Relaxed structures: Ge2Si

The crystal structure of Ge2Si was changed from Pmn21 to MoSi2 type or AlB2 type. The composition was held, and the atoms and the lattice relaxed within each structure's symmetry.

Ge2Si (Pmn21), relaxed in r2SCAN (VASP):
{"group": "Pmn2_1", "cell": {"a": 3.957, "b": 11.88, "c": 5.585}, "sites": [["Ge", "2a", 0, 0.0865, 0.9934], ["Ge", "2a", 0, 0.4173, 0.0028], ["Ge", "2a", 0, 0.746, 0.0036], ["Ge", "2a", 0, 0.915, 0.7493], ["Si", "2a", 0, 0.253, 0.75], ["Si", "2a", 0, 0.582, 0.7509]]}

Ge2Si (I4/mmm), relaxed in LDA (GPAW):
{"group": "I4/mmm", "cell": {"a": 3.209, "c": 9.868}, "sites": [["Ge", "4e", 0, 0, 0.351], ["Si", "2a", 0, 0, 0]]}

Ge2Si (I4/mmm), relaxed in r2SCAN (VASP) (doubtful: it relaxed to a cell whose proportions differ from the given one's by over 8%):
{"group": "I4/mmm", "cell": {"a": 3.241, "c": 10.899}, "sites": [["Ge", "4e", 0, 0, 0.3702], ["Si", "2a", 0, 0, 0]]}

Ge2Si (I4/mmm), relaxed in PBE (CP2K):
{"group": "I4/mmm", "cell": {"a": 3.279, "c": 10.538}, "sites": [["Ge", "4e", 0, 0, 0.3592], ["Si", "2a", 0, 0, 0]]}
